Crystal record: ScCuSe2 (Pnma)

The starting structure is a calculated one from the Alexandria database (agm005646753).

Method
We optimised the atoms and lattice with plane-wave r2SCAN in our DFT code, keeping the symmetry. We then ran the hybrid HSE06 (VASP) on the result.

Computing times, on virtual CPUs of a shared AMD EPYC server
Method | k-points | One run
r2SCAN (our DFT code) | 2×6×4 | 99 s on 1 CPU
r2SCAN+D3(BJ)-ATM (our DFT code) | 2×6×4 | 69 s on 2 CPUs
TPSSh (VASP) | 1×4×2 | not given
HSE06 (VASP) | 1×4×2 | not given
One run is the wall time to compute the 16-atom cell from scratch, at fixed geometry with those k-points, plus any analysis of its bands, orbitals and charges, which differs between methods.

For the thermal conductivity, force constants were fitted to randomly displaced supercells, with k-meshes of their own, for the phonons' Boltzmann equation with three-phonon, four-phonon and isotope scattering. The crystal is perfect, ordered and at its 0 K volume, and conduction and scattering by electrons are left out. With r2SCAN or PBEsol, half of about 90 measured crystals came within a fifth and nine in ten within a factor of 2, not counting the softest and most anharmonic, for which no value is given. Heat that tunnels between modes is added, by Wigner's formula. Where vibrations are sensitive to thermal motion, as here, PBEsol has typically come out a sixth too low. A learned potential lacks long-range dipole forces, and is typically 10 to 25% from DFT.

Properties
Band gap (eV): r2SCAN gives 1.11, HSE06 gives 1.79
Formation energy (eV/atom): r2SCAN gives −1.292
Volume per atom (Å³): r2SCAN gives 20.78
Mean lattice thermal conductivity at 300 K (W/(m K)): r2SCAN gives 1.54

In r2SCAN the gap is indirect; the valence edge is mainly Se p and Cu d; the conduction edge is mainly Sc d. LMBJ in the program VASP has no result, as it failed a test of convergence.

Stability
At 0 K, r2SCAN finds no imaginary vibration at the zone centre.

Structure
data_ScCuSe2
_symmetry_space_group_name_H-M 'Pnma'
_symmetry_Int_Tables_number 62
_cell_length_a 13.342
_cell_length_b 3.919
_cell_length_c 6.359
_cell_angle_alpha 90
_cell_angle_beta 90
_cell_angle_gamma 90
loop_
_atom_site_label
_atom_site_fract_x
_atom_site_fract_y
_atom_site_fract_z
Sc1 0.131 0.75 0.4809
Cu1 0.0486 0.25 0.1193
Se1 0.045 0.25 0.7359
Se2 0.2131 0.25 0.2643